Relaxed structures: AuGaNCl

In AuGaNCl, every Cl atom was replaced by Br or I. Each began in the structure of AuGaNCl, and the atoms and the lattice relaxed within its symmetry.

AuGaNCl (R3m), unstable to distortion according to a learned potential, relaxed in r2SCAN (VASP):
{"group": "R3m", "cell": {"a": 3.212, "c": 20.749}, "sites": [["Au", "3a", 0, 0, 0.4902], ["Cl", "3a", 0, 0, 0.2598], ["Ga", "3a", 0, 0, 0.0303], ["N", "3a", 0, 0, 0.7197]]}

AuGaNCl (R3m), unstable to distortion according to a learned potential, relaxed in PBEsol (Quantum ESPRESSO):
{"group": "R3m", "cell": {"a": 3.187, "c": 20.378}, "sites": [["Au", "3a", 0, 0, 0.5106], ["Cl", "3a", 0, 0, 0.7398], ["Ga", "3a", 0, 0, 0.9708], ["N", "3a", 0, 0, 0.2789]]}

AuGaNCl (R3m), unstable to distortion according to a learned potential, relaxed in vdW-DF (SIESTA):
{"group": "R3m", "cell": {"a": 3.298, "c": 21.561}, "sites": [["Au", "3a", 0, 0, 0.4899], ["Cl", "3a", 0, 0, 0.2606], ["Ga", "3a", 0, 0, 0.0297], ["N", "3a", 0, 0, 0.7198]]}

AuGaNBr (R3m), unstable to distortion according to a learned potential, relaxed in PBEsol (Quantum ESPRESSO) (doubtful: two programs disagree under PBEsol):
{"group": "R3m", "cell": {"a": 3.237, "c": 22.929}, "sites": [["Au", "3a", 0, 0, 0.4902], ["Br", "3a", 0, 0, 0.248], ["Ga", "3a", 0, 0, 0.05], ["N", "3a", 0, 0, 0.7118]]}

AuGaNI (R3m), unstable to distortion according to a learned potential, relaxed in PBEsol (Quantum ESPRESSO) (doubtful: two programs disagree under PBEsol):
{"group": "R3m", "cell": {"a": 3.147, "c": 28.769}, "sites": [["Au", "3a", 0, 0, 0.5232], ["Ga", "3a", 0, 0, 0.9464], ["I", "3a", 0, 0, 0.7432], ["N", "3a", 0, 0, 0.2872]]}

AuGaNI (R3m), unstable to distortion according to a learned potential, relaxed in vdW-DF (SIESTA):
{"group": "R3m", "cell": {"a": 3.266, "c": 31.031}, "sites": [["Au", "3a", 0, 0, 0.5204], ["Ga", "3a", 0, 0, 0.9502], ["I", "3a", 0, 0, 0.7432], ["N", "3a", 0, 0, 0.2862]]}

AuGaNBr (R3m), held on the lattice of AuGaNCl, relaxed in r2SCAN (VASP):
{"group": "R3m", "cell": {"a": 3.212, "c": 20.748}, "sites": [["Au", "3a", 0, 0, 0.5126], ["Br", "3a", 0, 0, 0.7412], ["Ga", "3a", 0, 0, 0.9675], ["N", "3a", 0, 0, 0.2787]]}

AuGaNBr (R3m), held on the lattice of AuGaNCl, relaxed in PBEsol (Quantum ESPRESSO):
{"group": "R3m", "cell": {"a": 3.186, "c": 20.379}, "sites": [["Au", "3a", 0, 0, 0.4869], ["Br", "3a", 0, 0, 0.2588], ["Ga", "3a", 0, 0, 0.0316], ["N", "3a", 0, 0, 0.7226]]}

AuGaNBr (R3m), held on the lattice of AuGaNCl, relaxed in vdW-DF (SIESTA):
{"group": "R3m", "cell": {"a": 3.298, "c": 21.558}, "sites": [["Au", "3a", 0, 0, 0.4868], ["Br", "3a", 0, 0, 0.2587], ["Ga", "3a", 0, 0, 0.0335], ["N", "3a", 0, 0, 0.721]]}
